Relaxed structures: Ag2BrI

In a sheet of Ag2BrI, every Ag atom was replaced by Na, Cu, In or Au. Each began in the structure of Ag2BrI, and the atoms and the in-plane lattice relaxed within its symmetry.

A sheet of Ag2BrI, relaxed in r2SCAN (VASP):
4
Lattice="4.4292 0 0 -2.2146 3.8358 0 0 0 17.0716" pbc="T T F"
I 2.215 1.279 6.513
Ag 0 0 7.807
Ag 2.215 1.279 9.414
Br 0 0 10.543

A sheet of Ag2BrI, relaxed in PBEsol (Quantum ESPRESSO):
4
Lattice="4.3372 0 0 -2.1686 3.7561 0 0 0 17.0716" pbc="T T F"
I 2.169 1.252 6.532
Ag 0 0 7.829
Ag 2.169 1.252 9.384
Br 0 0 10.533

A sheet of Ag2BrI, relaxed in PBEsol+D3(BJ)+U (VASP):
4
Lattice="4.2509 0 0 -2.1254 3.6814 0 0 0 17.0716" pbc="T T F"
I 2.125 1.227 6.501
Ag 0 0 7.857
Ag 2.125 1.227 9.361
Br 0 0 10.558

A sheet of Na2BrI, relaxed in r2SCAN (VASP):
4
Lattice="5.0548 0 0 -2.5274 4.3776 0 0 0 16.8487" pbc="T T F"
I 2.527 1.459 6.674
Na 0 0 7.225
Na 2.527 1.459 9.847
Br 0 0 10.103

A sheet of Na2BrI, relaxed in PBEsol (Quantum ESPRESSO):
4
Lattice="5.0546 0 0 -2.5273 4.3774 0 0 0 16.8487" pbc="T T F"
I 2.527 1.459 6.684
Na 0 0 7.221
Na 2.527 1.459 9.842
Br 0 0 10.102

A sheet of Na2BrI, relaxed in PBEsol+D3(BJ)+U (VASP):
4
Lattice="4.9755 0 0 -2.4877 4.3089 0 0 0 16.8487" pbc="T T F"
I 2.488 1.436 6.668
Na 0 0 7.251
Na 2.488 1.436 9.82
Br 0 0 10.11

A sheet of Cu2BrI, relaxed in r2SCAN (VASP):
4
Lattice="4.0374 0 0 -2.0187 3.4965 0 0 0 16.3954" pbc="T T F"
I 2.019 1.166 6.351
Cu 0 0 7.602
Cu 2.019 1.166 8.935
Br 0 0 10.036

A sheet of Cu2BrI, relaxed in PBEsol (Quantum ESPRESSO):
4
Lattice="3.9538 0 0 -1.9769 3.4241 0 0 0 16.3954" pbc="T T F"
I 1.977 1.141 6.348
Cu 0 0 7.619
Cu 1.977 1.141 8.921
Br 0 0 10.037

A sheet of Cu2BrI, relaxed in PBEsol+D3(BJ)+U (VASP):
4
Lattice="3.9533 0 0 -1.9767 3.4237 0 0 0 16.3954" pbc="T T F"
I 1.977 1.141 6.386
Cu 0 0 7.58
Cu 1.977 1.141 8.97
Br 0 0 9.988

A sheet of In2BrI, relaxed in r2SCAN (VASP) (doubtful):
4
Lattice="4.2645 0 0 -2.1323 3.6932 0 0 0 17.4181" pbc="T T F"
I 2.132 1.231 5.552
In 0 0 7.49
In 2.132 1.231 10.158
Br 0 0 11.81

A sheet of In2BrI, relaxed in PBEsol (Quantum ESPRESSO):
4
Lattice="4.1553 0 0 -2.0777 3.5986 0 0 0 17.4181" pbc="T T F"
I 2.078 1.2 5.627
In 0 0 7.582
In 2.078 1.2 10.061
Br 0 0 11.741

A sheet of In2BrI, relaxed in PBEsol+D3(BJ)+U (VASP):
4
Lattice="4.0528 0 0 -2.0264 3.5098 0 0 0 17.4181" pbc="T T F"
I 2.026 1.17 5.626
In 0 0 7.614
In 2.026 1.17 10.023
Br 0 0 11.747

A sheet of Au2BrI, unstable to distortion according to a learned potential, relaxed in r2SCAN (VASP) (doubtful):
4
Lattice="4.3102 0 0 -2.1551 3.7327 0 0 0 17.4834" pbc="T T F"
I 2.155 1.244 6.617
Au 0 0 8.17
Au 2.155 1.244 9.441
Br 0 0 10.915

A sheet of Au2BrI, unstable to distortion according to a learned potential, relaxed in PBEsol (Quantum ESPRESSO):
4
Lattice="4.237 0 0 -2.1185 3.6693 0 0 0 17.4834" pbc="T T F"
I 2.119 1.223 6.648
Au 0 0 8.141
Au 2.119 1.223 9.468
Br 0 0 10.886

A sheet of Au2BrI, unstable to distortion according to a learned potential, relaxed in PBEsol+D3(BJ)+U (VASP):
4
Lattice="4.1524 0 0 -2.0762 3.5961 0 0 0 17.4834" pbc="T T F"
I 2.076 1.199 6.611
Au 0 0 8.127
Au 2.076 1.199 9.491
Br 0 0 10.915

A sheet of Na2BrI, held on the lattice of Ag2BrI, relaxed in r2SCAN (VASP):
4
Lattice="4.4298 0 0 -2.2149 3.8363 0 0 0 17.0716" pbc="T T F"
I 2.215 1.279 6.42
Na 0 0 7.611
Na 2.215 1.279 9.755
Br 0 0 10.491

A sheet of Na2BrI, held on the lattice of Ag2BrI, relaxed in PBEsol (Quantum ESPRESSO):
4
Lattice="4.3369 0 0 -2.1685 3.7559 0 0 0 17.0716" pbc="T T F"
I 2.168 1.252 6.356
Na 0 0 7.644
Na 2.168 1.252 9.716
Br 0 0 10.562

A sheet of Na2BrI, held on the lattice of Ag2BrI, relaxed in PBEsol+D3(BJ)+U (VASP):
4
Lattice="4.2513 0 0 -2.1257 3.6818 0 0 0 17.0716" pbc="T T F"
I 2.126 1.227 6.34
Na 0 0 7.687
Na 2.126 1.227 9.662
Br 0 0 10.588
